Relaxed structures: HfO2

The outermost plane of O on both faces of a (001) film of HfO2 was replaced by S or Se. The film has 24 atoms in its cell. They relaxed, at the in-plane lattice that an earlier step gave it.

A (001) film of HfO2, about 10 Å thick, relaxed in PBEsol:
24
Lattice="5.1557 0 0 0 5.2714 0 0 0 22.4343" pbc="T T F"
O 1.645 0.104 6.604
O 0.933 2.74 6.604
Hf 2.209 1.692 7.636
Hf 0.369 4.328 7.636
O 3.929 0.352 8.377
O 3.805 2.988 8.377
O 1.254 0.515 9.07
O 1.324 3.151 9.07
Hf 4.882 1.78 9.818
Hf 2.851 4.415 9.818
O 3.411 0.893 10.853
O 4.322 3.528 10.853
O 0.834 1.743 11.581
O 1.744 4.379 11.581
Hf 2.304 0.856 12.616
Hf 0.273 3.492 12.616
O 3.832 2.12 13.364
O 3.902 4.756 13.364
O 1.351 2.284 14.057
O 1.227 4.919 14.057
Hf 4.787 0.944 14.798
Hf 2.947 3.579 14.798
O 4.223 2.532 15.831
O 3.511 5.167 15.831

A (001) film of HfO2, about 10 Å thick, with S for the outermost O, relaxed in PBEsol:
24
Lattice="5.1557 0 0 0 5.2714 0 0 0 22.2288" pbc="T T F"
S 0.237 2.009 6.149
S 2.341 4.645 6.149
Hf 2.412 1.666 7.413
Hf 0.166 4.302 7.413
O 3.986 0.327 8.419
O 3.748 2.963 8.419
O 1.364 0.581 8.788
O 1.214 3.217 8.788
Hf 4.953 1.772 9.723
Hf 2.78 4.407 9.723
O 3.532 0.801 10.825
O 4.201 3.437 10.825
O 0.955 1.834 11.403
O 1.623 4.47 11.403
Hf 2.375 0.864 12.506
Hf 0.203 3.5 12.506
O 3.942 2.055 13.44
O 3.792 4.69 13.44
O 1.408 2.308 13.81
O 1.17 4.944 13.81
Hf 4.99 0.97 14.816
Hf 2.743 3.605 14.816
S 2.815 0.626 16.08
S 4.918 3.262 16.08

A (001) film of HfO2, about 10 Å thick, with Se for the outermost O, relaxed in PBEsol:
24
Lattice="5.1557 0 0 0 5.2714 0 0 0 22.2288" pbc="T T F"
Se 0.106 1.807 6.01
Se 2.472 4.443 6.01
Hf 2.475 1.701 7.392
Hf 0.103 4.336 7.392
O 3.961 0.342 8.443
O 3.773 2.977 8.443
O 1.358 0.551 8.735
O 1.22 3.186 8.735
Hf 4.978 1.769 9.724
Hf 2.755 4.405 9.724
O 3.555 0.784 10.838
O 4.179 3.419 10.838
O 0.977 1.852 11.391
O 1.601 4.488 11.391
Hf 2.4 0.867 12.505
Hf 0.178 3.502 12.505
O 3.936 2.085 13.494
O 3.798 4.721 13.494
O 1.383 2.294 13.786
O 1.195 4.93 13.786
Hf 5.053 0.935 14.837
Hf 2.681 3.571 14.837
Se 2.684 0.828 16.218
Se 5.05 3.464 16.218
